Relaxed structures: Co2Ni

Films of Co2Ni with (110) faces were cut to different thicknesses. Each has the bulk's composition, and bare surfaces. Indices refer to the conventional cell of the ordered crystal (I4/mmm). On the cubic axes of the simpler crystal in which Co and Ni aren't told apart, (110) is of the type {100}. The in-plane lattice was held at the bulk's, and all atoms relaxed.

The (110) surface of Co2Ni (I4/mmm), 3.4 Å film, spin-polarized, relaxed in PBEsol (Quantum ESPRESSO):
6
Lattice="3.4573 0 0 -1.7287 5.2114 0 0 0 14.7249" pbc="T T F"
Ni 0 0 6.544
Co 1.729 1.741 6.582
Co 0 3.471 6.582
Co 0 1.741 8.143
Co 1.729 3.471 8.143
Ni 1.729 0 8.18

The (110) surface of Co2Ni (I4/mmm), 5.2 Å film, spin-polarized, relaxed in PBEsol (Quantum ESPRESSO):
9
Lattice="3.4573 0 0 -1.7287 5.2114 0 0 0 16.4498" pbc="T T F"
Ni 0 0 6.532
Co 1.729 1.772 6.53
Co 0 3.439 6.53
Ni 1.729 0 8.225
Co 0 1.744 8.225
Co 1.729 3.467 8.225
Ni 0 0 9.918
Co 1.729 1.772 9.919
Co 0 3.439 9.919

The (110) surface of Co2Ni (I4/mmm), 6.9 Å film, spin-polarized, relaxed in PBEsol (Quantum ESPRESSO):
12
Lattice="3.4573 0 0 -1.7287 5.2114 0 0 0 18.1746" pbc="T T F"
Ni 0 0 6.541
Co 1.729 1.766 6.55
Co 0 3.445 6.55
Ni 1.729 0 8.209
Co 0 1.747 8.195
Co 1.729 3.464 8.195
Ni 0 0 9.966
Co 1.729 1.747 9.98
Co 0 3.464 9.98
Ni 1.729 0 11.634
Co 0 1.766 11.625
Co 1.729 3.445 11.625

The (110) surface of Co2Ni (I4/mmm), 8.6 Å film, spin-polarized, relaxed in PBEsol (Quantum ESPRESSO):
15
Lattice="3.4573 0 0 -1.7287 5.2114 0 0 0 19.8995" pbc="T T F"
Ni 0 0 6.531
Co 1.729 1.77 6.531
Co 0 3.442 6.531
Ni 1.729 0 8.211
Co 0 1.744 8.195
Co 1.729 3.468 8.195
Ni 0 0 9.95
Co 1.729 1.761 9.95
Co 0 3.45 9.95
Ni 1.729 0 11.688
Co 0 1.744 11.704
Co 1.729 3.468 11.704
Ni 0 0 13.369
Co 1.729 1.77 13.368
Co 0 3.442 13.368
